Relaxed structures: In3GaO6

In In3GaO6, every Ga atom was replaced by Al or Sc. Each began in the structure of In3GaO6, and the atoms and the lattice relaxed within its symmetry.

In3AlO6 (R3), relaxed in PBE (Quantum ESPRESSO):
{"group": "R3", "cell": {"a": 5.381, "c": 14.234}, "sites": [["Al", "3a", 0, 0, 0.3491], ["In", "3a", 0, 0, 0.1355], ["In", "3a", 0, 0, 0.6418], ["In", "3a", 0, 0, 0.8575], ["O", "9b", 0.0016, 0.3739, 0.0819], ["O", "9b", 0.058, 0.6785, 0.9234]]}

In3ScO6 (R3), held on the lattice of In3GaO6, relaxed in PBE (Quantum ESPRESSO):
{"group": "R3", "cell": {"a": 5.44, "c": 14.41}, "sites": [["In", "3a", 0, 0, 0.1432], ["In", "3a", 0, 0, 0.3585], ["In", "3a", 0, 0, 0.8594], ["O", "9b", 0.0044, 0.7096, 0.7482], ["O", "9b", 0.0126, 0.3085, 0.2499], ["Sc", "3a", 0, 0, 0.6447]]}
